Crystal record: Ga7As3Bi4 (R3m)

Ga7As3Bi4 was modelled from Al7As3Sb4 (R3m; itself made from AlSb by substitution) by replacing Sb by Bi, then replacing Al by Ga.

VASP relaxed the cell in r2SCAN, with PBE PAW potentials (Ga_d, As, Bi_d), a 520 eV cutoff, Gaussian smearing of 0.1 eV. A copy was also relaxed with PBEsol (VASP) and the machine-learned potential PET-OMAD-S.

Computing times, on virtual CPUs of a shared Intel Xeon server
Method | k-points | One run
r2SCAN (VASP) | 8×8×8 | 4.7 min on 16 CPUs
PBEsol (VASP) | 8×8×8 | 3.6 min on 12 CPUs
PET-OMAD-S | n/a | under 1 s on 1 CPU
One run is the wall time to compute the 14-atom cell from scratch, at fixed geometry with those k-points, plus any analysis of its bands, orbitals and charges, which differs between methods.

The density of states is a broadened average over interpolated bands, and can be 20% or more from the value at the Fermi level itself.

data_Ga7As3Bi4
_symmetry_space_group_name_H-M 'R3m'
_symmetry_Int_Tables_number 160
_cell_length_a 4.286
_cell_length_b 4.286
_cell_length_c 73.721
_cell_angle_alpha 90
_cell_angle_beta 90
_cell_angle_gamma 120
loop_
_atom_site_label
_atom_site_fract_x
_atom_site_fract_y
_atom_site_fract_z
Ga1 0 0 0.0033
Ga2 0 0 0.721
Ga3 0 0 0.4308
Ga4 0 0 0.1406
Ga5 0 0 0.8503
Ga6 0 0 0.5678
Ga7 0 0 0.2856
As1 0 0 0.3972
As2 0 0 0.1071
As3 0 0 0.817
Bi1 0 0 0.6836
Bi2 0 0 0.531
Bi3 0 0 0.2485
Bi4 0 0 0.9662

Formation energy (eV/atom): r2SCAN gives −0.140, PBEsol gives −0.044, PET-OMAD-S gives −0.047
Volume per atom (Å³): r2SCAN gives 27.92, PBEsol gives 27.71, PET-OMAD-S gives 27.64
Bulk modulus (GPa): PET-OMAD-S gives 47
Density of states within 0.4 eV of E_F (states/eV per atom): r2SCAN gives 0.08, PBEsol gives 0.11

It has no band gap in r2SCAN.

At 0 K, PET-OMAD-S finds a vibration that is very soft or unstable.